Computed properties of Zr3WGe3Si5 (P2)

This crystal was built from Ti3WGe3Si5 (P2; itself made from TiSi2 by substitution) by replacing Ti by Zr.

r2SCAN: meta-GGA DFT (VASP), gave the structure
PET-OMAD-S: machine-learned potential, relaxed for itself

Computing times, on virtual CPUs of a shared server
Method | k-points | One run
r2SCAN (VASP) | 8×4×8 | not given
r2SCAN (GPAW) | 8×4×8 | 4.6 min on 8 CPUs
r2SCAN+rVV10 (VASP) | 8×4×8 | not given
PET-OMAD-S | n/a | under 1 s on 1 CPU
One run is the wall time to compute the 12-atom cell from scratch, at fixed geometry with those k-points, plus any analysis of its bands, orbitals and charges, which differs between methods.

The density of states is a broadened average over interpolated bands, and can be 20% or more from the value at the Fermi level itself.

{"space_group": "P2 (No. 3)", "abc_angstrom": [5.039, 8.679, 5.118], "angles": [90, 119.44, 90], "sites": [["Si", "1a", 0, 0.8462, 0], ["Si", "1d", 0.5, 0.399, 0.5], ["Si", "1c", 0.5, 0.3533, 0], ["Si", "1c", 0.5, 0.6511, 0], ["Si", "1b", 0, 0.9103, 0.5], ["Zr", "1a", 0, 0.4971, 0], ["Zr", "1d", 0.5, 0.7505, 0.5], ["Zr", "1c", 0.5, 0.9993, 0], ["Ge", "1a", 0, 0.1558, 0], ["Ge", "1d", 0.5, 0.094, 0.5], ["Ge", "1b", 0, 0.59, 0.5], ["W", "1b", 0, 0.2536, 0.5]]}

Formation energy (eV/atom): r2SCAN gives −0.371, PET-OMAD-S gives −0.515
Volume per atom (Å³): r2SCAN gives 16.24, PET-OMAD-S gives 15.93
Bulk modulus (GPa): PET-OMAD-S gives 137
Density of states within 0.4 eV of E_F (states/eV per atom): r2SCAN gives 0.26

It has no band gap in r2SCAN, and the states at the Fermi level are mainly Zr d and W d.

At 0 K, PET-OMAD-S finds no imaginary vibration in a supercell of 48 atoms.